Relaxed structures: InGa3PAs3

In InGa3PAs3, a fraction x of the Ga atoms was replaced by Al. Every composition used one cell of 8 atoms with 3 of these sites, and the atoms and the lattice relaxed.

InGa3PAs3 (Pm), relaxed in r2SCAN (VASP):
{"group": "Pm", "cell": {"a": 5.721, "b": 4.037, "c": 8.109, "beta": 90.08}, "sites": [["As", "1a", 0.2192, 0, 0.2468], ["As", "1a", 0.2587, 0, 0.7539], ["As", "1b", 0.7592, 0.5, 0.5129], ["Ga", "1a", 0.0042, 0, 0.5083], ["Ga", "1a", 0.9884, 0, 0.9913], ["Ga", "1b", 0.5063, 0.5, 0.7565], ["In", "1b", 0.5041, 0.5, 0.2437], ["P", "1b", 0.7598, 0.5, 0.9866]]}

InGa3PAs3 (Pm), relaxed in PBE+D3(BJ) (CP2K):
{"group": "Pm", "cell": {"a": 5.741, "b": 4.054, "c": 8.14, "beta": 90.01}, "sites": [["As", "1a", 0.22, 0, 0.2432], ["As", "1a", 0.2586, 0, 0.7522], ["As", "1b", 0.7597, 0.5, 0.5154], ["Ga", "1a", 0.0057, 0, 0.5048], ["Ga", "1a", 0.9854, 0, 0.9879], ["Ga", "1b", 0.5057, 0.5, 0.761], ["In", "1b", 0.5053, 0.5, 0.2465], ["P", "1b", 0.7597, 0.5, 0.9889]]}

InAlGa2PAs3 (Pm), relaxed in PBEsol (VASP):
{"group": "Pm", "cell": {"a": 5.704, "b": 4.037, "c": 8.105, "beta": 90.04}, "sites": [["Al", "1a", 0.9868, 0, 0.992], ["As", "1a", 0.219, 0, 0.247], ["As", "1a", 0.2586, 0, 0.7544], ["As", "1b", 0.7599, 0.5, 0.5123], ["Ga", "1a", 0.0052, 0, 0.5088], ["Ga", "1b", 0.5062, 0.5, 0.7557], ["In", "1b", 0.5043, 0.5, 0.2436], ["P", "1b", 0.76, 0.5, 0.9862]]}

InAlGa2PAs3 (Pm), relaxed in r2SCAN (VASP):
{"group": "Pm", "cell": {"a": 5.717, "b": 4.04, "c": 8.115, "beta": 90.04}, "sites": [["Al", "1a", 0.9874, 0, 0.992], ["As", "1a", 0.2185, 0, 0.2466], ["As", "1a", 0.2581, 0, 0.7546], ["As", "1b", 0.7598, 0.5, 0.5126], ["Ga", "1a", 0.0051, 0, 0.5086], ["Ga", "1b", 0.5061, 0.5, 0.7557], ["In", "1b", 0.5041, 0.5, 0.2439], ["P", "1b", 0.7608, 0.5, 0.9861]]}

InAlGa2PAs3 (Pm), relaxed in PBE+D3(BJ) (CP2K):
{"group": "Pm", "cell": {"a": 5.729, "b": 4.049, "c": 8.135, "beta": 90.08}, "sites": [["Al", "1a", 0.987, 0, 0.993], ["As", "1a", 0.2177, 0, 0.2473], ["As", "1a", 0.2581, 0, 0.7571], ["As", "1b", 0.7589, 0.5, 0.511], ["Ga", "1a", 0.0052, 0, 0.5114], ["Ga", "1b", 0.5061, 0.5, 0.7544], ["In", "1b", 0.5044, 0.5, 0.241], ["P", "1b", 0.7627, 0.5, 0.9847]]}

InAl2GaPAs3 (Pm), relaxed in PBEsol (VASP):
{"group": "Pm", "cell": {"a": 5.7, "b": 4.041, "c": 8.117, "beta": 90.08}, "sites": [["Al", "1a", 0.0045, 0, 0.5078], ["Al", "1a", 0.9877, 0, 0.9914], ["As", "1a", 0.2188, 0, 0.2464], ["As", "1a", 0.2583, 0, 0.754], ["As", "1b", 0.7597, 0.5, 0.5132], ["Ga", "1b", 0.5059, 0.5, 0.7567], ["In", "1b", 0.5047, 0.5, 0.2438], ["P", "1b", 0.7605, 0.5, 0.9867]]}

InAl2GaPAs3 (Pm), relaxed in r2SCAN (VASP):
{"group": "Pm", "cell": {"a": 5.711, "b": 4.043, "c": 8.122, "beta": 90.09}, "sites": [["Al", "1a", 0.0042, 0, 0.5077], ["Al", "1a", 0.9884, 0, 0.9916], ["As", "1a", 0.2179, 0, 0.2467], ["As", "1a", 0.2574, 0, 0.7537], ["As", "1b", 0.7606, 0.5, 0.5133], ["Ga", "1b", 0.5058, 0.5, 0.7564], ["In", "1b", 0.5045, 0.5, 0.2441], ["P", "1b", 0.7612, 0.5, 0.9865]]}

InAl3PAs3 (Pm), relaxed in PBEsol (VASP):
{"group": "Pm", "cell": {"a": 5.715, "b": 4.045, "c": 8.109, "beta": 90.11}, "sites": [["Al", "1a", 0.0042, 0, 0.5075], ["Al", "1a", 0.9878, 0, 0.9917], ["Al", "1b", 0.5054, 0.5, 0.7566], ["As", "1a", 0.2197, 0, 0.2465], ["As", "1a", 0.2579, 0, 0.7541], ["As", "1b", 0.7597, 0.5, 0.5128], ["In", "1b", 0.5044, 0.5, 0.2437], ["P", "1b", 0.7609, 0.5, 0.987]]}

InAl3PAs3 (Pm), relaxed in PBE+D3(BJ) (CP2K):
{"group": "Pm", "cell": {"a": 5.719, "b": 4.042, "c": 8.113, "beta": 90.12}, "sites": [["Al", "1a", 0.0044, 0, 0.5083], ["Al", "1a", 0.9877, 0, 0.9909], ["Al", "1b", 0.5057, 0.5, 0.7568], ["As", "1a", 0.2167, 0, 0.2465], ["As", "1a", 0.2587, 0, 0.7542], ["As", "1b", 0.7604, 0.5, 0.5141], ["In", "1b", 0.5048, 0.5, 0.2436], ["P", "1b", 0.7617, 0.5, 0.9856]]}
